Relaxed structures: Sr2AlNbO6

Biaxial strain was applied to Sr2AlNbO6 in the (100) plane. Positive strain is tensile. Indices refer to the conventional cell of the ordered crystal (P4/mmm). The atoms and the rest of the lattice relaxed, so that the only stress is the imposed one.

Sr2AlNbO6 (P4/mmm), unstable to distortion according to a learned potential, relaxed in rSCAN (VASP):
{"group": "P4/mmm", "cell": {"a": 3.95, "c": 7.802}, "sites": [["Al", "1c", 0.5, 0.5, 0], ["Nb", "1d", 0.5, 0.5, 0.5], ["O", "2e", 0, 0.5, 0.5], ["O", "2f", 0, 0.5, 0], ["O", "2h", 0.5, 0.5, 0.2467], ["Sr", "2g", 0, 0, 0.2163]]}

Sr2AlNbO6 (P4/mmm), -1% biaxial strain in the (100) plane, relaxed in r2SCAN (our DFT code):
{"group": "Pmmm", "cell": {"a": 3.891, "b": 3.954, "c": 7.713}, "sites": [["Al", "1f", 0.5, 0.5, 0], ["Nb", "1h", 0.5, 0.5, 0.5], ["O", "1b", 0.5, 0, 0], ["O", "1d", 0.5, 0, 0.5], ["O", "1e", 0, 0.5, 0], ["O", "1g", 0, 0.5, 0.5], ["O", "2t", 0.5, 0.5, 0.2482], ["Sr", "2q", 0, 0, 0.2181]]}

Sr2AlNbO6 (P4/mmm), -1% biaxial strain in the (100) plane, relaxed in PBEsol (GPAW):
{"group": "Pmmm", "cell": {"a": 3.879, "b": 3.94, "c": 7.705}, "sites": [["Al", "1f", 0.5, 0.5, 0], ["Nb", "1h", 0.5, 0.5, 0.5], ["O", "1b", 0.5, 0, 0], ["O", "1d", 0.5, 0, 0.5], ["O", "1e", 0, 0.5, 0], ["O", "1g", 0, 0.5, 0.5], ["O", "2t", 0.5, 0.5, 0.249], ["Sr", "2q", 0, 0, 0.2185]]}

Sr2AlNbO6 (P4/mmm), -1% biaxial strain in the (100) plane, relaxed in rSCAN (VASP):
{"group": "Pmmm", "cell": {"a": 3.91, "b": 3.972, "c": 7.724}, "sites": [["Al", "1f", 0.5, 0.5, 0], ["Nb", "1h", 0.5, 0.5, 0.5], ["O", "1b", 0.5, 0, 0], ["O", "1d", 0.5, 0, 0.5], ["O", "1e", 0, 0.5, 0], ["O", "1g", 0, 0.5, 0.5], ["O", "2t", 0.5, 0.5, 0.2458], ["Sr", "2q", 0, 0, 0.217]]}

Sr2AlNbO6 (P4/mmm), -2% biaxial strain in the (100) plane, relaxed in r2SCAN (our DFT code):
{"group": "Pmmm", "cell": {"a": 3.852, "b": 3.978, "c": 7.636}, "sites": [["Al", "1f", 0.5, 0.5, 0], ["Nb", "1h", 0.5, 0.5, 0.5], ["O", "1b", 0.5, 0, 0], ["O", "1d", 0.5, 0, 0.5], ["O", "1e", 0, 0.5, 0], ["O", "1g", 0, 0.5, 0.5], ["O", "2t", 0.5, 0.5, 0.2472], ["Sr", "2q", 0, 0, 0.2188]]}

Sr2AlNbO6 (P4/mmm), -2% biaxial strain in the (100) plane, relaxed in PBEsol (GPAW):
{"group": "Pmmm", "cell": {"a": 3.84, "b": 3.964, "c": 7.627}, "sites": [["Al", "1f", 0.5, 0.5, 0], ["Nb", "1h", 0.5, 0.5, 0.5], ["O", "1b", 0.5, 0, 0], ["O", "1d", 0.5, 0, 0.5], ["O", "1e", 0, 0.5, 0], ["O", "1g", 0, 0.5, 0.5], ["O", "2t", 0.5, 0.5, 0.2481], ["Sr", "2q", 0, 0, 0.2193]]}

Sr2AlNbO6 (P4/mmm), -2% biaxial strain in the (100) plane, relaxed in rSCAN (VASP):
{"group": "Pmmm", "cell": {"a": 3.871, "b": 3.996, "c": 7.645}, "sites": [["Al", "1f", 0.5, 0.5, 0], ["Nb", "1h", 0.5, 0.5, 0.5], ["O", "1b", 0.5, 0, 0], ["O", "1d", 0.5, 0, 0.5], ["O", "1e", 0, 0.5, 0], ["O", "1g", 0, 0.5, 0.5], ["O", "2t", 0.5, 0.5, 0.2449], ["Sr", "2q", 0, 0, 0.2178]]}

Sr2AlNbO6 (P4/mmm), -3% biaxial strain in the (100) plane, relaxed in r2SCAN (our DFT code):
{"group": "Pmmm", "cell": {"a": 3.813, "b": 4.004, "c": 7.558}, "sites": [["Al", "1f", 0.5, 0.5, 0], ["Nb", "1h", 0.5, 0.5, 0.5], ["O", "1b", 0.5, 0, 0], ["O", "1d", 0.5, 0, 0.5], ["O", "1e", 0, 0.5, 0], ["O", "1g", 0, 0.5, 0.5], ["O", "2t", 0.5, 0.5, 0.2464], ["Sr", "2q", 0, 0, 0.2196]]}

Sr2AlNbO6 (P4/mmm), -3% biaxial strain in the (100) plane, relaxed in PBEsol (GPAW):
{"group": "Pmmm", "cell": {"a": 3.801, "b": 3.989, "c": 7.55}, "sites": [["Al", "1f", 0.5, 0.5, 0], ["Nb", "1h", 0.5, 0.5, 0.5], ["O", "1b", 0.5, 0, 0], ["O", "1d", 0.5, 0, 0.5], ["O", "1e", 0, 0.5, 0], ["O", "1g", 0, 0.5, 0.5], ["O", "2t", 0.5, 0.5, 0.2473], ["Sr", "2q", 0, 0, 0.2201]]}

Sr2AlNbO6 (P4/mmm), -3% biaxial strain in the (100) plane, relaxed in rSCAN (VASP):
{"group": "Pmmm", "cell": {"a": 3.831, "b": 4.022, "c": 7.567}, "sites": [["Al", "1f", 0.5, 0.5, 0], ["Nb", "1h", 0.5, 0.5, 0.5], ["O", "1b", 0.5, 0, 0], ["O", "1d", 0.5, 0, 0.5], ["O", "1e", 0, 0.5, 0], ["O", "1g", 0, 0.5, 0.5], ["O", "2t", 0.5, 0.5, 0.2441], ["Sr", "2q", 0, 0, 0.2187]]}

Sr2AlNbO6 (P4/mmm), -3% biaxial strain in the (100) plane, other dimensions held, relaxed in r2SCAN (our DFT code):
{"group": "Pmmm", "cell": {"a": 3.813, "b": 3.931, "c": 7.558}, "sites": [["Al", "1f", 0.5, 0.5, 0], ["Nb", "1h", 0.5, 0.5, 0.5], ["O", "1b", 0.5, 0, 0], ["O", "1d", 0.5, 0, 0.5], ["O", "1e", 0, 0.5, 0], ["O", "1g", 0, 0.5, 0.5], ["O", "2t", 0.5, 0.5, 0.2463], ["Sr", "2q", 0, 0, 0.2196]]}

Sr2AlNbO6 (P4/mmm), -3% biaxial strain in the (100) plane, other dimensions held, relaxed in PBEsol (GPAW):
{"group": "Pmmm", "cell": {"a": 3.801, "b": 3.918, "c": 7.55}, "sites": [["Al", "1f", 0.5, 0.5, 0], ["Nb", "1h", 0.5, 0.5, 0.5], ["O", "1b", 0.5, 0, 0], ["O", "1d", 0.5, 0, 0.5], ["O", "1e", 0, 0.5, 0], ["O", "1g", 0, 0.5, 0.5], ["O", "2t", 0.5, 0.5, 0.2472], ["Sr", "2q", 0, 0, 0.2201]]}

Sr2AlNbO6 (P4/mmm), -3% biaxial strain in the (100) plane, other dimensions held, relaxed in rSCAN (VASP):
{"group": "Pmmm", "cell": {"a": 3.831, "b": 3.95, "c": 7.567}, "sites": [["Al", "1f", 0.5, 0.5, 0], ["Nb", "1h", 0.5, 0.5, 0.5], ["O", "1b", 0.5, 0, 0], ["O", "1d", 0.5, 0, 0.5], ["O", "1e", 0, 0.5, 0], ["O", "1g", 0, 0.5, 0.5], ["O", "2t", 0.5, 0.5, 0.244], ["Sr", "2q", 0, 0, 0.2187]]}
